Relaxed structures: Sc6InN7

In Sc6InN7, every In atom was replaced by Al, Ga or Y. Each began in the structure of Sc6InN7, and the atoms and the lattice relaxed within its symmetry.

Sc6InN7 (I4/mmm), relaxed in HSE06 (our DFT code):
{"group": "I4/mmm", "cell": {"a": 3.188, "c": 31.655}, "sites": [["In", "2b", 0, 0, 0.5], ["N", "2a", 0, 0, 0], ["N", "4e", 0, 0, 0.1438], ["N", "4e", 0, 0, 0.2853], ["N", "4e", 0, 0, 0.4259], ["Sc", "4e", 0, 0, 0.0729], ["Sc", "4e", 0, 0, 0.2146], ["Sc", "4e", 0, 0, 0.356]]}

Sc6InN7 (I4/mmm), relaxed in PBEsol (our DFT code):
{"group": "I4/mmm", "cell": {"a": 3.174, "c": 31.569}, "sites": [["In", "2b", 0, 0, 0.5], ["N", "2a", 0, 0, 0], ["N", "4e", 0, 0, 0.144], ["N", "4e", 0, 0, 0.2852], ["N", "4e", 0, 0, 0.4253], ["Sc", "4e", 0, 0, 0.0733], ["Sc", "4e", 0, 0, 0.2147], ["Sc", "4e", 0, 0, 0.3558]]}

Sc6InN7 (I4/mmm), relaxed in N12 (VASP):
{"group": "I4/mmm", "cell": {"a": 3.16, "c": 31.434}, "sites": [["In", "2b", 0, 0, 0.5], ["N", "2a", 0, 0, 0], ["N", "4e", 0, 0, 0.1439], ["N", "4e", 0, 0, 0.2852], ["N", "4e", 0, 0, 0.4253], ["Sc", "4e", 0, 0, 0.0733], ["Sc", "4e", 0, 0, 0.2146], ["Sc", "4e", 0, 0, 0.3558]]}

Sc6InN7 (I4/mmm), relaxed in r2SCAN+SOC (our DFT code):
{"group": "I4/mmm", "cell": {"a": 3.195, "c": 31.743}, "sites": [["In", "2b", 0, 0, 0.5], ["N", "2a", 0, 0, 0], ["N", "4e", 0, 0, 0.1438], ["N", "4e", 0, 0, 0.2853], ["N", "4e", 0, 0, 0.4257], ["Sc", "4e", 0, 0, 0.073], ["Sc", "4e", 0, 0, 0.2146], ["Sc", "4e", 0, 0, 0.356]]}

Sc6AlN7 (I4/mmm), relaxed in N12 (VASP):
{"group": "I4/mmm", "cell": {"a": 3.119, "c": 30.664}, "sites": [["Al", "2b", 0, 0, 0.5], ["N", "2a", 0, 0, 0], ["N", "4e", 0, 0, 0.141], ["N", "4e", 0, 0, 0.2865], ["N", "4e", 0, 0, 0.4333], ["Sc", "4e", 0, 0, 0.068], ["Sc", "4e", 0, 0, 0.2136], ["Sc", "4e", 0, 0, 0.3593]]}

Sc6GaN7 (I4/mmm), relaxed in PBEsol (our DFT code):
{"group": "I4/mmm", "cell": {"a": 3.144, "c": 30.986}, "sites": [["Ga", "2b", 0, 0, 0.5], ["N", "2a", 0, 0, 0], ["N", "4e", 0, 0, 0.1418], ["N", "4e", 0, 0, 0.2862], ["N", "4e", 0, 0, 0.4307], ["Sc", "4e", 0, 0, 0.069], ["Sc", "4e", 0, 0, 0.2139], ["Sc", "4e", 0, 0, 0.3583]]}

Sc6GaN7 (I4/mmm), relaxed in N12 (VASP):
{"group": "I4/mmm", "cell": {"a": 3.13, "c": 30.857}, "sites": [["Ga", "2b", 0, 0, 0.5], ["N", "2a", 0, 0, 0], ["N", "4e", 0, 0, 0.1417], ["N", "4e", 0, 0, 0.2862], ["N", "4e", 0, 0, 0.4309], ["Sc", "4e", 0, 0, 0.0688], ["Sc", "4e", 0, 0, 0.2139], ["Sc", "4e", 0, 0, 0.3584]]}

Sc6YN7 (I4/mmm), relaxed in PBEsol (our DFT code):
{"group": "I4/mmm", "cell": {"a": 3.21, "c": 31.644}, "sites": [["N", "2a", 0, 0, 0], ["N", "4e", 0, 0, 0.1448], ["N", "4e", 0, 0, 0.285], ["N", "4e", 0, 0, 0.4244], ["Sc", "4e", 0, 0, 0.0754], ["Sc", "4e", 0, 0, 0.215], ["Sc", "4e", 0, 0, 0.3549], ["Y", "2b", 0, 0, 0.5]]}

Sc6YN7 (I4/mmm), relaxed in r2SCAN (our DFT code):
{"group": "I4/mmm", "cell": {"a": 3.234, "c": 31.868}, "sites": [["N", "2a", 0, 0, 0], ["N", "4e", 0, 0, 0.1449], ["N", "4e", 0, 0, 0.2849], ["N", "4e", 0, 0, 0.4242], ["Sc", "4e", 0, 0, 0.0754], ["Sc", "4e", 0, 0, 0.215], ["Sc", "4e", 0, 0, 0.355], ["Y", "2b", 0, 0, 0.5]]}

Sc6YN7 (I4/mmm), relaxed in N12 (VASP):
{"group": "I4/mmm", "cell": {"a": 3.196, "c": 31.502}, "sites": [["N", "2a", 0, 0, 0], ["N", "4e", 0, 0, 0.1447], ["N", "4e", 0, 0, 0.285], ["N", "4e", 0, 0, 0.4244], ["Sc", "4e", 0, 0, 0.0754], ["Sc", "4e", 0, 0, 0.2149], ["Sc", "4e", 0, 0, 0.3551], ["Y", "2b", 0, 0, 0.5]]}

Sc6YN7 (I4/mmm), relaxed in r2SCAN+SOC (our DFT code):
{"group": "I4/mmm", "cell": {"a": 3.234, "c": 31.867}, "sites": [["N", "2a", 0, 0, 0], ["N", "4e", 0, 0, 0.1449], ["N", "4e", 0, 0, 0.2849], ["N", "4e", 0, 0, 0.4242], ["Sc", "4e", 0, 0, 0.0754], ["Sc", "4e", 0, 0, 0.215], ["Sc", "4e", 0, 0, 0.355], ["Y", "2b", 0, 0, 0.5]]}

Sc6GaN7 (I4/mmm), held on the lattice of Sc6InN7, relaxed in HSE06 (our DFT code):
{"group": "I4/mmm", "cell": {"a": 3.188, "c": 31.655}, "sites": [["Ga", "2b", 0, 0, 0.5], ["N", "2a", 0, 0, 0], ["N", "4e", 0, 0, 0.1415], ["N", "4e", 0, 0, 0.2863], ["N", "4e", 0, 0, 0.4315], ["Sc", "4e", 0, 0, 0.0682], ["Sc", "4e", 0, 0, 0.2138], ["Sc", "4e", 0, 0, 0.3586]]}

Sc6GaN7 (I4/mmm), held on the lattice of Sc6InN7, relaxed in PBEsol (our DFT code):
{"group": "I4/mmm", "cell": {"a": 3.174, "c": 31.568}, "sites": [["Ga", "2b", 0, 0, 0.5], ["N", "2a", 0, 0, 0], ["N", "4e", 0, 0, 0.1418], ["N", "4e", 0, 0, 0.2861], ["N", "4e", 0, 0, 0.4306], ["Sc", "4e", 0, 0, 0.0689], ["Sc", "4e", 0, 0, 0.2139], ["Sc", "4e", 0, 0, 0.3582]]}

Sc6GaN7 (I4/mmm), held on the lattice of Sc6InN7, relaxed in r2SCAN (our DFT code):
{"group": "I4/mmm", "cell": {"a": 3.195, "c": 31.745}, "sites": [["Ga", "2b", 0, 0, 0.5], ["N", "2a", 0, 0, 0], ["N", "4e", 0, 0, 0.1416], ["N", "4e", 0, 0, 0.2863], ["N", "4e", 0, 0, 0.4314], ["Sc", "4e", 0, 0, 0.0683], ["Sc", "4e", 0, 0, 0.2138], ["Sc", "4e", 0, 0, 0.3585]]}

Sc6GaN7 (I4/mmm), held on the lattice of Sc6InN7, relaxed in N12 (VASP):
{"group": "I4/mmm", "cell": {"a": 3.16, "c": 31.432}, "sites": [["Ga", "2b", 0, 0, 0.5], ["N", "2a", 0, 0, 0], ["N", "4e", 0, 0, 0.1418], ["N", "4e", 0, 0, 0.2862], ["N", "4e", 0, 0, 0.4309], ["Sc", "4e", 0, 0, 0.0686], ["Sc", "4e", 0, 0, 0.2139], ["Sc", "4e", 0, 0, 0.3583]]}
